Mn3Co9Si (P63/mmc)

The starting structure is that of Cr3Al9Si (P63/mmc), with Al replaced by Co, and Cr replaced by Mn.

Method
VASP relaxed the atoms and the lattice in PBE, with PBE PAW potentials (Si, Mn_pv, Co), a 520 eV cutoff, Gaussian smearing of 0.1 eV and 4×4×4 k-points along the computed cell's own vectors. The spins are collinear and spin–orbit coupling is left out, so no moment has an orbital part. An atom's moment is the part within a sphere round it, so the atoms' moments needn't add up to the cell's. In a test, such moments on V to Ni lay typically 0.2 to 0.4 μB from measured ordered moments.

Computing times, on virtual CPUs of a shared Intel Xeon server
Method | k-points | Work | Runs | Total CPU time
PBE (VASP) | 4×4×4 | 1 cell of 26 atoms, relaxed | 3 | 1.9 h
A total includes any relaxation, mostly from another method's geometry, and further runs for band edges, spin states, other properties or references, whose cells and meshes can differ.

The PBE formation energy is against the pure elements, each relaxed by the same method, and has no fitted corrections. In a test on known compounds, such values lay typically 0.05 eV per atom from measured enthalpies, and over 0.18 in one case of ten.

Results
Net spin moment of the 26-atom cell: PBE gives 39.68 μB
Formation energy: PBE gives 0.103 eV/atom
Volume: PBE gives 11.49 Å³ per atom

In PBE the state given has parallel spins, and no gap or one of under 0.1 eV. Its spins started with sizes of 4 μB on Mn and 2.5 μB on Co. The crystal was relaxed from a start with parallel spins. No other order was tried, so the true one is left open. The relaxation kept the symmetry of the atoms and their starting spins. Any distortions of under 0.02 Å were then averaged out.

As the formation energy is positive, the crystal is unstable against its elements in this method.

Structure
The crystal is hexagonal, P63/mmc (No. 194), with a = 7.023 Å, c = 6.996 Å. These and the sites are of the conventional cell, and the computed one has 26 atoms.

Element | Site | Position | Spin moment in PBE (μB)
Si | 2a | 0, 0, 0 | −0.08
Mn | 6h | 0.1202, 0.2404, 1/4 | 2.06
Co | 6h | 0.0888, 0.5444, 1/4 | 1.46
Co | 12k | 0.4262, 0.2131, 0.0653 | 1.61